Trigonal Na2ZrAs2 from first principles

This crystal was modelled from Na2ThAs2 (P-3m1) by replacing Th by Zr.

We optimised the atoms and lattice with plane-wave r2SCAN in our DFT code, keeping the symmetry. We then ran the hybrid HSE06 (our DFT code) on the result. For comparison we relaxed it with PBEsol (VASP) and PBEsol+SOC (our DFT code).

Computing times, on virtual CPUs of a shared AMD EPYC server
Method | k-points | One run
r2SCAN (our DFT code) | 10×10×5 | 38 s on 1 CPU
r2SCAN (VASP) | 10×10×5 | not given
PBEsol (VASP) | 10×10×5 | not given
PBEsol+SOC (our DFT code) | 10×10×5 | 44 s on 1 CPU
TPSS (VASP) | 10×10×5 | not given
M06-SX (VASP) | 6×6×3 | not given
HSE06 (our DFT code) | 6×6×3 | 32 s on 2 CPUs
One run is the wall time to compute the 5-atom cell from scratch, at fixed geometry with those k-points, plus any analysis of its bands, orbitals and charges, which differs between methods.

The density of states is a broadened average over interpolated bands, and can be 20% or more from the value at the Fermi level itself.

{"space_group": "P-3m1 (No. 164)", "abc_angstrom": [4.16, 4.16, 7.65], "angles": [90, 90, 120], "sites": [["Na", "2d", 0.3333, 0.6667, 0.3726], ["As", "2d", 0.6667, 0.3333, 0.1911], ["Zr", "1a", 0, 0, 0]]}

Property | r2SCAN | HSE06 | PBEsol | PBEsol+SOC
Band gap (eV) | 0.20 | 0.39 | 0.00 | 0.00
Formation energy (eV/atom) | −0.793 | n/a | −0.590 | −0.594
Volume per atom (Å³) | 22.93 | n/a | 22.73 | 22.71
Density of states at E_F (states/eV per atom) | n/a | n/a | 0.15 | 0.14
Highest phonon at Γ (cm⁻¹) | n/a | n/a | 217 | n/a

At 0 K, PBEsol finds no imaginary vibration at the zone centre.